Relaxed structures: Ta2O5

The amount of Te in Ta2O5 was varied, by putting it in place of one Ta atom in cells of 28 and 14 atoms. In each cell the atoms and the lattice relaxed.

Te substituting for Ta in Ta2O5 (Cmmm), 12.5% Te, spin-polarized, relaxed in r2SCAN:
28
Lattice="0 -7.7227 0 -1.9323 3.8613 6.5587 -7.7228 3.8613 0.1222" pbc="T T T"
O -0.958 -3.861 0.834
O -4.808 -3.861 0.946
O -4.849 0 0.948
O -0.959 0 0.878
O -2.889 -1.931 1.337
O -2.889 1.931 1.337
Ta -2.857 -3.861 1.409
O -6.765 -1.931 1.433
Ta -2.908 0 1.396
O -6.765 1.931 1.433
Ta -6.754 0 1.473
Ta -6.716 3.861 1.478
O -2.703 -3.861 3.283
O -2.912 0 3.301
O -6.736 0 3.377
O -6.723 3.861 3.38
Te -2.882 -3.861 5.232
O -2.918 -1.911 5.214
Ta -2.907 0 5.2
O -2.918 1.911 5.214
O -6.831 -1.926 5.327
Ta -6.743 0 5.271
O -6.831 1.926 5.327
Ta -6.799 3.861 5.276
O -4.836 0 5.748
O -8.721 3.861 5.827
O -4.913 3.861 5.801
O -8.681 0 5.853

Te substituting for Ta in Ta2O5 (Cmmm), 12.5% Te, spin-polarized, relaxed in PBEsol:
28
Lattice="0 -7.7301 0 -1.9019 3.865 6.5432 -7.7262 3.865 0.0851" pbc="T T T"
O -0.955 -3.865 0.833
O -4.809 -3.865 0.914
O -4.845 0 0.92
O -0.958 0 0.878
O -2.879 -1.931 1.314
O -2.879 1.931 1.314
Ta -2.871 -3.865 1.383
O -6.761 -1.932 1.401
Ta -6.76 0 1.435
Ta -2.915 0 1.386
O -6.761 1.932 1.401
Ta -6.722 3.865 1.436
O -2.796 -3.865 3.259
O -6.741 0 3.34
O -2.908 0 3.287
O -6.726 3.865 3.344
Te -2.869 -3.865 5.225
O -2.876 -1.906 5.198
Ta -6.714 0 5.237
Ta -2.877 0 5.191
O -2.876 1.906 5.198
Ta -6.77 3.865 5.238
O -6.77 -1.93 5.29
O -6.77 1.93 5.29
O -4.8 0 5.722
O -8.632 0 5.816
O -8.684 3.865 5.779
O -4.868 3.865 5.765

Te substituting for Ta in Ta2O5 (Cmmm), 25% Te, relaxed in r2SCAN:
14
Lattice="-3.8878 3.8651 0.1195 -3.8878 -3.8651 0.1195 -2.0438 0 6.5862" pbc="T T T"
O -0.978 0 0.826
O -4.893 0 1.056
O -2.964 -1.935 1.411
Ta -2.891 0 1.428
O -2.964 1.935 1.411
Ta -6.779 0 1.591
O -2.602 0 3.313
O -6.806 0 3.487
Te -2.995 0 5.23
O -6.984 -1.915 5.378
Ta -6.935 0 5.379
O -6.984 1.915 5.378
O -5.084 0 5.912
O -8.877 0 5.977

Te substituting for Ta in Ta2O5 (Cmmm), 25% Te, relaxed in PBEsol:
14
Lattice="-3.8901 3.8704 0.0958 -3.8901 -3.8704 0.0958 -2.0052 0 6.5759" pbc="T T T"
O -0.976 0 0.839
O -4.887 0 1.016
O -2.96 -1.939 1.386
Ta -2.902 0 1.411
O -2.96 1.939 1.386
Ta -6.781 0 1.542
O -2.649 0 3.292
O -6.799 0 3.442
Te -2.966 0 5.235
O -6.935 -1.91 5.34
Ta -6.896 0 5.338
O -6.935 1.91 5.34
O -8.823 0 5.931
O -5.028 0 5.873
